Relaxed structures: In3BN4

In In3BN4, every N atom was replaced by P, As or Sb. Each began in the structure of In3BN4, and the atoms and the lattice relaxed within its symmetry.

In3BN4 (Imm2), unstable to distortion according to a learned potential, relaxed in r2SCAN (VASP):
{"group": "Imm2", "cell": {"a": 3.214, "b": 10.464, "c": 6.389}, "sites": [["B", "2b", 0, 0.5, 0.6425], ["In", "2a", 0, 0, 0.7203], ["In", "4d", 0, 0.2164, 0.3189], ["N", "2a", 0, 0, 0.2708], ["N", "2b", 0, 0.5, 0.4317], ["N", "4d", 0, 0.202, 0.6484]]}

In3BN4 (Imm2), unstable to distortion according to a learned potential, relaxed in PBEsol (VASP):
{"group": "Imm2", "cell": {"a": 3.19, "b": 10.401, "c": 6.407}, "sites": [["B", "2b", 0, 0.5, 0.6446], ["In", "2a", 0, 0, 0.7219], ["In", "4d", 0, 0.2163, 0.3194], ["N", "2a", 0, 0, 0.2679], ["N", "2b", 0, 0.5, 0.4328], ["N", "4d", 0, 0.2019, 0.647]]}

In3BP4 (Imm2), relaxed in PBEsol (VASP):
{"group": "Imm2", "cell": {"a": 3.787, "b": 11.783, "c": 8.044}, "sites": [["B", "2b", 0, 0.5, 0.6508], ["In", "2a", 0, 0, 0.7315], ["In", "4d", 0, 0.2214, 0.3205], ["P", "2a", 0, 0, 0.27], ["P", "2b", 0, 0.5, 0.4273], ["P", "4d", 0, 0.2048, 0.6397]]}

In3BAs4 (Imm2), unstable to distortion according to a learned potential, relaxed in PBEsol (VASP):
{"group": "Imm2", "cell": {"a": 3.907, "b": 12.128, "c": 8.456}, "sites": [["As", "2a", 0, 0, 0.2759], ["As", "2b", 0, 0.5, 0.4269], ["As", "4d", 0, 0.2054, 0.637], ["B", "2b", 0, 0.5, 0.6525], ["In", "2a", 0, 0, 0.7281], ["In", "4d", 0, 0.2241, 0.3212]]}
